Relaxed structures: RhCu2Al3

One point defect at a time was put into RhCu2Al3: Al vacancy (8-fold site); Al-on-Rh antisite; N interstitial. The perfect cell has 36 atoms. Its lattice was held, and the atoms relaxed.

RhCu2Al3 (P-3m1), relaxed in r2SCAN+D3(BJ):
{"group": "P-3m1", "cell": {"a": 4.161, "c": 5.13}, "sites": [["Al", "1b", 0, 0, 0.5], ["Al", "2d", "1/3", "2/3", 0.8269], ["Cu", "2d", "1/3", "2/3", 0.3209], ["Rh", "1a", 0, 0, 0]]}

A neutral Al vacancy (8-fold site) in RhCu2Al3 (P-3m1), 36-atom cell, relaxed in r2SCAN:
{"group": "P-31m", "cell": {"a": 7.248, "c": 10.319}, "sites": [["Al", "1b", 0, 0, 0.5], ["Al", "2c", "1/3", "2/3", 0], ["Al", "2d", "1/3", "2/3", 0.5], ["Al", "6k", 0, 0.3323, 0.6676], ["Al", "6k", 0, 0.3341, 0.1624], ["Cu", "6k", 0, 0.3174, 0.9158], ["Cu", "6k", 0, 0.3353, 0.4098], ["Rh", "2e", 0, 0, 0.2568], ["Rh", "4h", "1/3", "2/3", 0.2507]]}

A neutral Al vacancy (8-fold site) in RhCu2Al3 (P-3m1), 36-atom cell, relaxed in PBEsol:
{"group": "P-31m", "cell": {"a": 7.239, "c": 10.3}, "sites": [["Al", "1a", 0, 0, 0], ["Al", "2c", "1/3", "2/3", 0], ["Al", "2d", "1/3", "2/3", 0.5], ["Al", "6k", 0, 0.3323, 0.1673], ["Al", "6k", 0, 0.3336, 0.6616], ["Cu", "6k", 0, 0.3172, 0.4153], ["Cu", "6k", 0, 0.3355, 0.9087], ["Rh", "2e", 0, 0, 0.2431], ["Rh", "4h", "1/3", "2/3", 0.2494]]}

A neutral Al vacancy (8-fold site) in RhCu2Al3 (P-3m1), 36-atom cell, relaxed in r2SCAN+D3(BJ):
{"group": "P-31m", "cell": {"a": 7.206, "c": 10.261}, "sites": [["Al", "1a", 0, 0, 0], ["Al", "2c", "1/3", "2/3", 0], ["Al", "2d", "1/3", "2/3", 0.5], ["Al", "6k", 0, 0.3321, 0.1673], ["Al", "6k", 0, 0.3348, 0.6622], ["Cu", "6k", 0, 0.316, 0.4161], ["Cu", "6k", 0, 0.3352, 0.9102], ["Rh", "2e", 0, 0, 0.2442], ["Rh", "4h", "1/3", "2/3", 0.2494]]}

A neutral Al-on-Rh antisite in RhCu2Al3 (P-3m1), 36-atom cell, relaxed in r2SCAN:
{"group": "P-31m", "cell": {"a": 7.248, "c": 10.319}, "sites": [["Al", "1a", 0, 0, 0], ["Al", "2e", 0, 0, 0.2578], ["Al", "4h", "1/3", "2/3", 0.2513], ["Al", "6k", 0, 0.3347, 0.4153], ["Al", "6k", 0, 0.3468, 0.9099], ["Cu", "6k", 0, 0.3211, 0.1592], ["Cu", "6k", 0, 0.3329, 0.6618], ["Rh", "1b", 0, 0, 0.5], ["Rh", "2c", "1/3", "2/3", 0], ["Rh", "2d", "1/3", "2/3", 0.5]]}

A neutral Al-on-Rh antisite in RhCu2Al3 (P-3m1), 36-atom cell, relaxed in PBEsol:
{"group": "P-31m", "cell": {"a": 7.239, "c": 10.3}, "sites": [["Al", "1a", 0, 0, 0], ["Al", "2e", 0, 0, 0.2579], ["Al", "4h", "1/3", "2/3", 0.2513], ["Al", "6k", 0, 0.3346, 0.4148], ["Al", "6k", 0, 0.3472, 0.9092], ["Cu", "6k", 0, 0.3208, 0.1583], ["Cu", "6k", 0, 0.3331, 0.6609], ["Rh", "1b", 0, 0, 0.5], ["Rh", "2c", "1/3", "2/3", 0], ["Rh", "2d", "1/3", "2/3", 0.5]]}

A neutral Al-on-Rh antisite in RhCu2Al3 (P-3m1), 36-atom cell, relaxed in r2SCAN+D3(BJ):
{"group": "P-31m", "cell": {"a": 7.206, "c": 10.261}, "sites": [["Al", "1a", 0, 0, 0], ["Al", "2e", 0, 0, 0.2573], ["Al", "4h", "1/3", "2/3", 0.2512], ["Al", "6k", 0, 0.3347, 0.4148], ["Al", "6k", 0, 0.3461, 0.9097], ["Cu", "6k", 0, 0.3216, 0.1592], ["Cu", "6k", 0, 0.3328, 0.6618], ["Rh", "1b", 0, 0, 0.5], ["Rh", "2c", "1/3", "2/3", 0], ["Rh", "2d", "1/3", "2/3", 0.5]]}

A neutral N interstitial in RhCu2Al3 (P-3m1), 36-atom cell, relaxed in r2SCAN:
{"group": "C2/m", "cell": {"a": 7.248, "b": 12.553, "c": 10.319, "beta": 90.0}, "sites": [["Al", "2b", 0, 0.5, 0], ["Al", "2d", 0, 0.5, 0.5], ["Al", "4g", 0, 0.1585, 0], ["Al", "4h", 0, 0.1641, 0.5], ["Al", "4i", 0.1566, 0, 0.1563], ["Al", "4i", 0.1732, 0, 0.6487], ["Al", "8j", 0.1567, 0.3293, 0.1654], ["Al", "8j", 0.1728, 0.3329, 0.6657], ["Cu", "4i", 0.1645, 0, 0.4012], ["Cu", "4i", 0.204, 0, 0.8775], ["Cu", "8j", 0.1592, 0.331, 0.413], ["Cu", "8j", 0.1693, 0.3281, 0.9115], ["N", "2a", 0, 0, 0], ["Rh", "4i", 0.0108, 0.5, 0.7491], ["Rh", "8j", 0.0079, 0.1671, 0.7479]]}

A neutral N interstitial in RhCu2Al3 (P-3m1), 36-atom cell, relaxed in PBEsol:
{"group": "C2/m", "cell": {"a": 7.239, "b": 12.538, "c": 10.3, "beta": 90.0}, "sites": [["Al", "2b", 0, 0.5, 0], ["Al", "2d", 0, 0.5, 0.5], ["Al", "4g", 0, 0.1642, 0], ["Al", "4h", 0, 0.1594, 0.5], ["Al", "4i", 0.1577, 0, 0.6566], ["Al", "4i", 0.1732, 0, 0.1482], ["Al", "8j", 0.1569, 0.3294, 0.6648], ["Al", "8j", 0.1729, 0.3329, 0.1653], ["Cu", "4i", 0.1645, 0, 0.9004], ["Cu", "4i", 0.203, 0, 0.3772], ["Cu", "8j", 0.1588, 0.331, 0.9122], ["Cu", "8j", 0.1693, 0.3284, 0.4108], ["N", "2c", 0, 0, 0.5], ["Rh", "4i", 0.0101, 0.5, 0.249], ["Rh", "8j", 0.0082, 0.167, 0.2478]]}

A neutral N interstitial in RhCu2Al3 (P-3m1), 36-atom cell, relaxed in r2SCAN+D3(BJ):
{"group": "C2/m", "cell": {"a": 7.206, "b": 12.482, "c": 10.261, "beta": 90.0}, "sites": [["Al", "2b", 0, 0.5, 0], ["Al", "2d", 0, 0.5, 0.5], ["Al", "4g", 0, 0.1642, 0], ["Al", "4h", 0, 0.1589, 0.5], ["Al", "4i", 0.1573, 0, 0.6562], ["Al", "4i", 0.1731, 0, 0.1484], ["Al", "8j", 0.1569, 0.3293, 0.6651], ["Al", "8j", 0.1727, 0.3329, 0.1653], ["Cu", "4i", 0.1645, 0, 0.9013], ["Cu", "4i", 0.2037, 0, 0.3775], ["Cu", "8j", 0.1594, 0.3311, 0.9131], ["Cu", "8j", 0.169, 0.3283, 0.4115], ["N", "2c", 0, 0, 0.5], ["Rh", "4i", 0.0105, 0.5, 0.2491], ["Rh", "8j", 0.0079, 0.167, 0.2479]]}
